Relaxed structures: Pd5CdSe

One point defect at a time was put into Pd5CdSe: Pd vacancy (12-fold site); Se-on-Cd antisite. The perfect cell has 28 atoms. Its lattice was held, and the atoms relaxed.

Pd5CdSe (P4/mmm), relaxed in PBE (VASP):
{"group": "P4/mmm", "cell": {"a": 4.067, "c": 7.128}, "sites": [["Cd", "1c", 0.5, 0.5, 0], ["Pd", "1a", 0, 0, 0], ["Pd", "4i", 0, 0.5, 0.2852], ["Se", "1b", 0, 0, 0.5]]}

A neutral Pd vacancy (12-fold site) in Pd5CdSe (P4/mmm), 28-atom cell, relaxed in PBE (VASP):
{"group": "I4/mmm", "cell": {"a": 8.134, "c": 14.256}, "sites": [["Cd", "8h", 0.2436, 0.2436, 0], ["Pd", "2b", 0, 0, 0.5], ["Pd", "4c", 0, 0.5, 0], ["Pd", "16n", 0, 0.2501, 0.3588], ["Pd", "16n", 0, 0.2501, 0.1436], ["Se", "4d", 0, 0.5, 0.25], ["Se", "4e", 0, 0, 0.2492]]}

A neutral Se-on-Cd antisite in Pd5CdSe (P4/mmm), 28-atom cell, relaxed in PBE (VASP):
28
Lattice="0 8.1344 0 -8.1344 0 0 4.0672 4.0672 7.1278" pbc="T T T"
Cd -2.049 2.013 0.015
Se -6.113 2.333 0.015
Pd -4.097 4.046 0.015
Pd -0.002 4.045 0.015
Cd -6.117 6.113 0.015
Cd -2.049 6.114 0.015
Pd -4.099 8.135 0.015
Pd 0.001 8.136 0.015
Pd -4.121 2.015 2.032
Pd 0.021 2.015 2.033
Pd -2.049 4.054 2.023
Pd -4.071 6.104 2.042
Pd -0.027 6.104 2.042
Pd -6.117 4.061 2.057
Pd -6.117 8.103 2.053
Pd -2.049 8.156 2.054
Se -4.069 4.07 3.583
Se -0.029 4.07 3.583
Se -4.096 8.137 3.574
Se -0.002 8.137 3.574
Pd -2.049 4.036 5.104
Pd 2.018 4.089 5.103
Pd -4.046 6.082 5.124
Pd -0.054 6.082 5.125
Pd -2.049 8.128 5.1
Pd 2.018 8.121 5.134
Pd -4.094 10.171 5.115
Pd -0.003 10.172 5.115
